Relaxed structures: Sc5Al3N8

The amount of As in Sc5Al3N8 was varied, by putting it in place of one N atom (site 3 of 4) in cells of 64 and 16 atoms. In each cell the atoms and the lattice relaxed.

As substituting for N (site 3 of 4) in Sc5Al3N8 (R-3m), 3.12% As, relaxed in r2SCAN:
{"group": "R3m", "cell": {"a": 6.193, "c": 60.462}, "sites": [["Al", "3a", 0, 0, 0.127], ["Al", "3a", 0, 0, 0.8746], ["Al", "3a", 0, 0, 0.9988], ["Al", "9b", 0.0087, 0.5044, 0.9986], ["Al", "9b", 0.1671, 0.3342, 0.2078], ["Al", "9b", 0.1711, 0.3423, 0.4604], ["As", "3a", 0, 0, 0.0629], ["N", "3a", 0, 0, 0.1892], ["N", "3a", 0, 0, 0.3133], ["N", "3a", 0, 0, 0.4424], ["N", "3a", 0, 0, 0.5598], ["N", "3a", 0, 0, 0.6833], ["N", "3a", 0, 0, 0.8125], ["N", "3a", 0, 0, 0.9366], ["N", "9b", 0.0002, 0.5001, 0.5598], ["N", "9b", 0.0003, 0.5002, 0.1892], ["N", "9b", 0.0014, 0.5007, 0.8124], ["N", "9b", 0.0039, 0.502, 0.4416], ["N", "9b", 0.1667, 0.3333, 0.2699], ["N", "9b", 0.1667, 0.3334, 0.3962], ["N", "9b", 0.1673, 0.3347, 0.6467], ["N", "9b", 0.1686, 0.3373, 0.0175], ["Sc", "3a", 0, 0, 0.2481], ["Sc", "3a", 0, 0, 0.3755], ["Sc", "3a", 0, 0, 0.5004], ["Sc", "3a", 0, 0, 0.6253], ["Sc", "3a", 0, 0, 0.7503], ["Sc", "9b", 0.0003, 0.5001, 0.2482], ["Sc", "9b", 0.0009, 0.5004, 0.6249], ["Sc", "9b", 0.0157, 0.5079, 0.3714], ["Sc", "9b", 0.1671, 0.3343, 0.8343], ["Sc", "9b", 0.1745, 0.349, 0.0877]]}

As substituting for N (site 3 of 4) in Sc5Al3N8 (R-3m), 3.12% As, relaxed in PBEsol:
{"group": "R3m", "cell": {"a": 6.167, "c": 60.175}, "sites": [["Al", "3a", 0, 0, 0.0013], ["Al", "3a", 0, 0, 0.1254], ["Al", "3a", 0, 0, 0.873], ["Al", "9b", 0.0008, 0.5004, 0.1254], ["Al", "9b", 0.0086, 0.5043, 0.8728], ["Al", "9b", 0.1709, 0.3417, 0.3348], ["As", "3a", 0, 0, 0.9372], ["N", "3a", 0, 0, 0.0634], ["N", "3a", 0, 0, 0.1874], ["N", "3a", 0, 0, 0.3166], ["N", "3a", 0, 0, 0.4401], ["N", "3a", 0, 0, 0.5577], ["N", "3a", 0, 0, 0.6868], ["N", "3a", 0, 0, 0.8109], ["N", "9b", 0.0001, 0.5, 0.0634], ["N", "9b", 0.0001, 0.5001, 0.9371], ["N", "9b", 0.0012, 0.5006, 0.6866], ["N", "9b", 0.0041, 0.502, 0.3157], ["N", "9b", 0.1667, 0.3335, 0.7735], ["N", "9b", 0.1668, 0.3337, 0.1442], ["N", "9b", 0.1673, 0.3346, 0.5209], ["N", "9b", 0.1686, 0.3372, 0.8919], ["Sc", "3a", 0, 0, 0.2497], ["Sc", "3a", 0, 0, 0.3748], ["Sc", "3a", 0, 0, 0.4995], ["Sc", "3a", 0, 0, 0.6246], ["Sc", "3a", 0, 0, 0.7518], ["Sc", "9b", 0.0009, 0.5005, 0.499], ["Sc", "9b", 0.0162, 0.5081, 0.2455], ["Sc", "9b", 0.1668, 0.3336, 0.0851], ["Sc", "9b", 0.1671, 0.3342, 0.7085], ["Sc", "9b", 0.1747, 0.3495, 0.9621]]}

As substituting for N (site 3 of 4) in Sc5Al3N8 (R-3m), 3.12% As, relaxed in HISS:
{"group": "R3m", "cell": {"a": 6.162, "c": 60.156}, "sites": [["Al", "3a", 0, 0, 0.3745], ["Al", "3a", 0, 0, 0.4989], ["Al", "3a", 0, 0, 0.6269], ["Al", "9b", 0.0089, 0.5044, 0.4987], ["Al", "9b", 0.1671, 0.3342, 0.7078], ["Al", "9b", 0.1712, 0.3424, 0.9604], ["As", "3a", 0, 0, 0.5629], ["N", "3a", 0, 0, 0.0598], ["N", "3a", 0, 0, 0.1835], ["N", "3a", 0, 0, 0.3125], ["N", "3a", 0, 0, 0.4366], ["N", "3a", 0, 0, 0.6892], ["N", "3a", 0, 0, 0.8133], ["N", "3a", 0, 0, 0.9423], ["N", "9b", 0.0001, 0.5, 0.5629], ["N", "9b", 0.0002, 0.5001, 0.0598], ["N", "9b", 0.0003, 0.5002, 0.6891], ["N", "9b", 0.0013, 0.5007, 0.3124], ["N", "9b", 0.004, 0.502, 0.9416], ["N", "9b", 0.1667, 0.3334, 0.7699], ["N", "9b", 0.1673, 0.3345, 0.1467], ["N", "9b", 0.1686, 0.3372, 0.5175], ["Sc", "3a", 0, 0, 0.0004], ["Sc", "3a", 0, 0, 0.1254], ["Sc", "3a", 0, 0, 0.2503], ["Sc", "3a", 0, 0, 0.7481], ["Sc", "3a", 0, 0, 0.8754], ["Sc", "9b", 0.0003, 0.5001, 0.7482], ["Sc", "9b", 0.0009, 0.5004, 0.1249], ["Sc", "9b", 0.0157, 0.5078, 0.8714], ["Sc", "9b", 0.1671, 0.3343, 0.3342], ["Sc", "9b", 0.1745, 0.3491, 0.5877]]}

As substituting for N (site 3 of 4) in Sc5Al3N8 (R-3m), 3.12% As, relaxed in HSE06:
{"group": "R3m", "cell": {"a": 6.182, "c": 60.291}, "sites": [["Al", "3a", 0, 0, 0.3745], ["Al", "3a", 0, 0, 0.4988], ["Al", "3a", 0, 0, 0.6269], ["Al", "9b", 0.0089, 0.5044, 0.4987], ["Al", "9b", 0.1671, 0.3342, 0.7078], ["Al", "9b", 0.1712, 0.3424, 0.9604], ["As", "3a", 0, 0, 0.5629], ["N", "3a", 0, 0, 0.0599], ["N", "3a", 0, 0, 0.1835], ["N", "3a", 0, 0, 0.3126], ["N", "3a", 0, 0, 0.4366], ["N", "3a", 0, 0, 0.6892], ["N", "3a", 0, 0, 0.8132], ["N", "3a", 0, 0, 0.9423], ["N", "9b", 0, 0.5, 0.5629], ["N", "9b", 0.0002, 0.5001, 0.0599], ["N", "9b", 0.0003, 0.5002, 0.6891], ["N", "9b", 0.0014, 0.5007, 0.3124], ["N", "9b", 0.004, 0.502, 0.9416], ["N", "9b", 0.1667, 0.3333, 0.7699], ["N", "9b", 0.1673, 0.3346, 0.1467], ["N", "9b", 0.1686, 0.3373, 0.5175], ["Sc", "3a", 0, 0, 0.0004], ["Sc", "3a", 0, 0, 0.1254], ["Sc", "3a", 0, 0, 0.2503], ["Sc", "3a", 0, 0, 0.7481], ["Sc", "3a", 0, 0, 0.8755], ["Sc", "9b", 0.0003, 0.5001, 0.7482], ["Sc", "9b", 0.0009, 0.5004, 0.1249], ["Sc", "9b", 0.0157, 0.5078, 0.8714], ["Sc", "9b", 0.1671, 0.3343, 0.3343], ["Sc", "9b", 0.1745, 0.349, 0.5877]]}

As substituting for N (site 3 of 4) in Sc5Al3N8 (R-3m), 12.5% As, relaxed in r2SCAN:
16
Lattice="-3.1075 0 0 1.5538 -2.6912 0 1.5538 0.8971 21.1495" pbc="T T T"
Sc 0 0 0.261
N 0 -1.794 1.529
Al -1.554 -0.897 2.697
N 0 0 3.779
Sc 0 -1.794 5.123
N -1.554 -0.897 6.435
Sc 0 0 7.715
N 0 -1.794 9.105
Al -1.554 -0.897 10.135
N 0 0 11.352
Sc 0 -1.794 12.556
As 1.554 -0.897 14.563
Sc 0 0 16.562
N 0 -1.794 17.791
Al 1.554 -0.897 18.979
N 0 0 20.039

As substituting for N (site 3 of 4) in Sc5Al3N8 (R-3m), 12.5% As, relaxed in PBEsol:
16
Lattice="-3.0887 0 0 1.5444 -2.6749 0 1.5444 0.8916 21.134" pbc="T T T"
Sc 0 0 0.279
N 0 -1.783 1.534
Al -1.544 -0.892 2.704
N 0 0 3.783
Sc 0 -1.783 5.119
N -1.544 -0.892 6.423
Sc 0 0 7.688
N 0 -1.783 9.081
Al -1.544 -0.892 10.094
N 0 0 11.329
Sc 0 -1.783 12.507
As 1.544 -0.892 14.55
Sc 0 0 16.587
N 0 -1.783 17.792
Al 1.544 -0.892 18.996
N 0 0 20.041

As substituting for N (site 3 of 4) in Sc5Al3N8 (R-3m), 12.5% As, relaxed in HSE06:
16
Lattice="-3.1024 0 0 1.5512 -2.6868 0 1.5512 0.8956 21.0744" pbc="T T T"
Sc 0 0 0.256
N 0 -1.791 1.521
Al -1.551 -0.896 2.684
N 0 0 3.772
Sc 0 -1.791 5.104
N -1.551 -0.896 6.414
Sc 0 0 7.69
N 0 -1.791 9.068
Al -1.551 -0.896 10.105
N 0 0 11.317
Sc 0 -1.791 12.518
As 1.551 -0.896 14.51
Sc 0 0 16.497
N 0 -1.791 17.724
Al 1.551 -0.896 18.905
N 0 0 19.973
